Relaxed structures: La3Ir7Pt2

In La3Ir7Pt2, one La atom in 9 (16-fold site) was replaced by Ce or Hf. All runs used one cell of 36 atoms, in which the atoms and the lattice relaxed.

La3Ir7Pt2 (C2/m), relaxed in r2SCAN:
{"group": "C2/m", "cell": {"a": 9.325, "b": 5.385, "c": 9.423, "beta": 109.26}, "sites": [["Ir", "2d", 0, 0.5, 0.5], ["Ir", "4i", 0.0819, 0.5, 0.2462], ["Ir", "8j", 0.1679, 0.2502, 0.7539], ["La", "2a", 0, 0, 0], ["La", "4i", 0.1398, 0, 0.4193], ["Pt", "4i", 0.1672, 0.5, 0.002]]}

La3Ir7Pt2 (C2/m), relaxed in PBEsol:
{"group": "C2/m", "cell": {"a": 9.259, "b": 5.347, "c": 9.348, "beta": 109.28}, "sites": [["Ir", "2d", 0, 0.5, 0.5], ["Ir", "4i", 0.0822, 0.5, 0.2468], ["Ir", "8j", 0.1678, 0.25, 0.7534], ["La", "2a", 0, 0, 0], ["La", "4i", 0.1402, 0, 0.4206], ["Pt", "4i", 0.167, 0.5, 0.0015]]}

Ce substituting for La (16-fold site) in La3Ir7Pt2 (C2/m), 1 in 9, relaxed in r2SCAN:
36
Lattice="-8.0659 -4.6587 0.0004 -8.0643 4.6559 0.0008 2.6888 -1.5524 -8.8817" pbc="T T T"
Pt -10.745 -0.01 -8.864
Pt -5.366 -0.004 -8.865
Pt -0.02 0.012 -8.862
Ir -6.699 -3.929 -6.677
Ir -4.053 -3.93 -6.675
Ir -10.806 -1.551 -6.671
Ir -5.375 -1.556 -6.692
Ir 0.052 -1.549 -6.677
Ir -9.406 0.774 -6.692
Ir -6.689 0.817 -6.675
Ir -4.061 0.819 -6.671
Ir -1.348 0.778 -6.682
La -8.064 -1.554 -5.163
La -2.688 -1.554 -5.163
Ce -5.377 3.105 -5.195
Ir -5.375 -3.163 -4.44
Ir -8.014 1.578 -4.439
Ir -2.743 1.584 -4.432
La -10.741 0.004 -3.725
La -5.376 -0.015 -3.725
La -0.013 0.007 -3.73
Ir -9.413 -2.327 -2.186
Ir -6.722 -2.334 -2.192
Ir -4.031 -2.333 -2.185
Ir -13.441 -0.012 -2.207
Ir -8.061 -0.001 -2.184
Ir -2.693 0.001 -2.186
Ir -9.406 2.33 -2.191
Ir -6.712 2.332 -2.207
Ir -4.042 2.333 -2.199
Pt -8.063 -1.562 -0.011
Pt -2.681 -1.551 -0.011
La -10.749 0 -0.007
La -5.376 -0.005 -0.007
La -0.004 0.002 -0.031
Pt -5.383 3.108 -0.008

Ce substituting for La (16-fold site) in La3Ir7Pt2 (C2/m), 1 in 9, relaxed in PBEsol:
36
Lattice="-8.0107 -4.6271 0.0006 -8.0089 4.6239 0.0011 2.6705 -1.5418 -8.8104" pbc="T T T"
Pt -10.673 -0.009 -8.797
Pt -5.331 -0.003 -8.798
Pt -0.017 0.01 -8.796
Ir -6.656 -3.898 -6.621
Ir -4.022 -3.899 -6.619
Ir -10.726 -1.541 -6.617
Ir -5.338 -1.544 -6.633
Ir 0.046 -1.538 -6.621
Ir -9.342 0.768 -6.632
Ir -6.645 0.806 -6.619
Ir -4.03 0.808 -6.617
Ir -1.337 0.772 -6.625
La -8.009 -1.544 -5.108
La -2.669 -1.543 -5.109
Ce -5.339 3.083 -5.133
Ir -5.338 -3.135 -4.405
Ir -7.965 1.564 -4.404
Ir -2.717 1.569 -4.398
La -10.668 0.004 -3.705
La -5.339 -0.014 -3.706
La -0.012 0.007 -3.71
Ir -9.347 -2.311 -2.173
Ir -6.677 -2.317 -2.178
Ir -4.003 -2.316 -2.172
Ir -13.349 -0.012 -2.192
Ir -8.006 -0.002 -2.172
Ir -2.674 0 -2.173
Ir -9.343 2.314 -2.177
Ir -6.666 2.316 -2.192
Ir -4.014 2.317 -2.188
Pt -8.008 -1.549 -0.007
Pt -2.664 -1.542 -0.007
La -10.676 0 -0.005
La -5.339 -0.005 -0.005
La -0.004 0.002 -0.025
Pt -5.344 3.085 -0.006

Hf substituting for La (16-fold site) in La3Ir7Pt2 (C2/m), 1 in 9, relaxed in r2SCAN:
36
Lattice="-8.053 -4.6484 -0.0016 -8.0539 4.6499 -0.0031 2.6821 -1.5485 -8.8522" pbc="T T T"
Pt -10.718 -0.036 -8.843
Pt -5.327 0.002 -8.841
Pt -0.066 0.038 -8.827
Pt -2.708 1.564 -8.843
Ir -5.366 -1.556 -6.675
Ir -9.389 0.777 -6.676
Ir -6.671 -3.965 -6.643
Ir -4.074 -3.97 -6.647
Ir -10.852 -1.537 -6.611
Ir 0.099 -1.538 -6.642
Ir -1.365 0.788 -6.636
Ir -6.652 0.865 -6.648
Ir -4.094 0.868 -6.61
Hf -5.383 3.108 -5.263
La -2.683 -1.554 -5.147
La -8.049 -1.548 -5.148
Ir -5.364 -3.256 -4.435
Ir -7.915 1.625 -4.436
Ir -2.831 1.635 -4.408
La -10.713 0.013 -3.724
La -5.366 -0.027 -3.723
La -0.03 0.017 -3.718
Ir -9.409 -2.314 -2.179
Ir -6.707 -2.335 -2.189
Ir -4.019 -2.335 -2.186
Ir -13.419 -0.02 -2.223
Ir -8.04 0 -2.188
Ir -2.699 0.007 -2.177
Ir -9.385 2.327 -2.19
Ir -6.691 2.333 -2.221
Ir -4.049 2.338 -2.198
Pt -8.049 -1.568 -0.014
La -10.719 0.01 -0.015
La -5.367 -0.02 -0.014
La -0.014 0.008 -0.038
Pt -10.72 3.106 -0.015

Hf substituting for La (16-fold site) in La3Ir7Pt2 (C2/m), 1 in 9, relaxed in PBEsol:
36
Lattice="-7.9993 -4.6181 -0.0011 -7.9995 4.6185 -0.0021 2.6648 -1.5385 -8.7812" pbc="T T T"
Pt -10.65 -0.034 -8.775
Pt -5.295 0.004 -8.774
Pt -0.058 0.033 -8.763
Pt -2.683 1.549 -8.772
Ir -6.632 -3.93 -6.589
Ir -4.04 -3.935 -6.591
Ir -10.766 -1.529 -6.561
Ir -5.329 -1.544 -6.614
Ir 0.087 -1.528 -6.588
Ir -9.327 0.769 -6.615
Ir -6.611 0.849 -6.592
Ir -1.35 0.779 -6.58
Ir -4.058 0.851 -6.56
Hf -5.344 3.085 -5.2
La -7.995 -1.539 -5.092
La -2.665 -1.543 -5.091
Ir -5.329 -3.217 -4.398
Ir -7.877 1.606 -4.399
Ir -2.794 1.613 -4.375
La -10.64 0.013 -3.701
La -5.331 -0.028 -3.7
La -0.028 0.016 -3.694
Ir -9.344 -2.299 -2.165
Ir -6.664 -2.318 -2.174
Ir -3.993 -2.319 -2.173
Ir -13.329 -0.02 -2.208
Ir -7.987 -0.001 -2.174
Ir -2.68 0.005 -2.163
Ir -9.324 2.313 -2.175
Ir -6.647 2.317 -2.207
Ir -4.021 2.322 -2.19
Pt -7.996 -1.553 -0.008
La -10.649 0.009 -0.013
La -5.332 -0.019 -0.012
La -0.013 0.008 -0.03
Pt -10.652 3.083 -0.009
